Crystal record: AgCuGa2 (Pmm2)

This crystal was modelled from AgCuZn2 (Pm) by replacing Zn by Ga.

Structure relaxed by r2SCAN in our DFT code. Relaxed separately: PBEsol (our DFT code).

Computing times, on virtual CPUs of a shared AMD EPYC server
Method | k-points | One run
r2SCAN (our DFT code) | 14×9×8 | 1.7 min on 1 CPU
PBEsol (our DFT code) | 14×9×8 | 62 s on 1 CPU
r2SCAN+rVV10 (our DFT code) | 14×9×8 | 55 s on 1 CPU
HSE06 (our DFT code) | 11×7×7 | 53 s on 4 CPUs
One run is the wall time to compute the 4-atom cell from scratch, at fixed geometry with those k-points, plus any analysis of its bands, orbitals and charges, which differs between methods.

A machine-learned potential finds that this structure, once disturbed, distorts and gains at least 9 meV per atom. The plasma energy is the unscreened one, from the bands' slopes on the Fermi surface, which was sampled on a fine grid of its own, and not on the k-mesh. It is not the plasmon's energy, which is shifted by transitions between bands. Among metals that have been measured, Drude fits to optical data mostly come within 10% of such values for simple and noble metals. They are up to about 40% lower for transition metals and their compounds, and lower still for strongly correlated ones. The mean over directions is a root mean square. The product ρλ of resistivity and mean free path follows from the Fermi surface alone, which was sampled on a fine grid of its own, and not on the k-mesh. It assumes one mean free path λ for all electrons, and gives neither ρ nor λ by itself. The smaller it is, the less resistivity a thin film's or wire's surfaces add. As a guide to real films it is rough: among metals that have been measured, fits to resistivity against thickness match it for some, and are larger for most, at times tenfold. The mean over directions is a harmonic one.

data_AgCuGa2
_symmetry_space_group_name_H-M 'Pmm2'
_symmetry_Int_Tables_number 25
_cell_length_a 2.771
_cell_length_b 4.747
_cell_length_c 4.663
_cell_angle_alpha 90
_cell_angle_beta 90
_cell_angle_gamma 90
loop_
_atom_site_label
_atom_site_fract_x
_atom_site_fract_y
_atom_site_fract_z
Cu1 0 0 0.9858
Ga1 0.5 0 0.4825
Ga2 0.5 0.5 0.1588
Ag1 0 0.5 0.6715

Property | r2SCAN | PBEsol
Formation energy (eV/atom) | 0.075 | 0.009
Volume per atom (Å³) | 15.33 | 15.05
Drude plasma energy (mean over directions), in eV | 7.09 | 7.01
Resistivity times mean free path, ρλ (mean over directions), in 10⁻¹⁶ Ω m² | 11.0 | 10.7

It has no band gap in r2SCAN. It has none in HSE06 either. BEEF-vdW in the program VASP disagrees on the volume per atom, giving 16.56 Å³.

At 0 K, PBEsol finds no imaginary vibration at the zone centre, though the machine-learned potential PET-OMAD-S finds almost no stiffness against one strain. In r2SCAN it is unstable against its elements.